Computed properties of LuScTa2O8 (Cm)

LuScTa2O8 was built from LaScTa2O8 (Cm; itself made from LaTaO4 by substitution) by replacing La by Lu.

How was it computed?
PBEsol: plane-wave DFT, gave the structure
HSE06: hybrid DFT, at the PBEsol geometry
SevenNet-0: machine-learned potential, relaxed for itself

Computing times, on virtual CPUs of a shared Intel Xeon (Granite Rapids) server
Method | k-points | One run
PBEsol | 7×7×5 | 3.2 min on 2 CPUs
r2SCAN | 7×7×5 | 7.5 min on 1 CPU
HSE06 | 4×4×3 | 2.1 min on 6 CPUs
SevenNet-0 | n/a | under 1 s on 1 CPU
One run is the wall time to compute the 12-atom cell from scratch, at fixed geometry with those k-points, plus any analysis of its bands, orbitals and charges, which differs between methods.

A machine-learned potential finds that this structure, once disturbed, distorts and gains at least 88 meV per atom. In PBEsol, the valence edge lies off the points of symmetry and was only roughly located, which at times puts the hole mass 10% or more off.

Where are the atoms?
The crystal is monoclinic, Cm (No. 8), with a = 15.479 Å, b = 3.767 Å, c = 5.283 Å, β = 91.7°. Its sites are O 2a (0.1046, 0, 0.211), 2a (0.8935, 0, 0.689), 2a (0.5161, 0, 0.962), 2a (0.4867, 0, 0.466), 2a (0.2948, 0, 0.542), 2a (0.7055, 0, 0.077), 2a (0.3333, 0, 0.051), 2a (0.6715, 0, 0.574); Sc 2a (0.7914, 0, 0.373); Lu 2a (0.2041, 0, 0.859); Ta 2a (0.4124, 0, 0.776), 2a (0.5862, 0, 0.286). Lu has 7 O at 2.21 to 2.46 Å; Sc has 7 O at 2.02 to 2.63 Å; Ta has 6 O at 1.83 to 2.18 Å.

What does the calculation predict?
Band gap (eV): PBEsol gives 3.67, HSE06 gives 5.28
Formation energy (eV/atom): PBEsol gives −3.163, SevenNet-0 gives −3.185
Volume per atom (Å³): PBEsol gives 12.83, SevenNet-0 gives 13.20
Harmonic-mean hole mass (m_e): PBEsol gives 2.68

In PBEsol the valence edge is mainly O p; the conduction edge is mainly Ta d.

What is known of its stability?
At 0 K, SevenNet-0 finds it unstable against strain.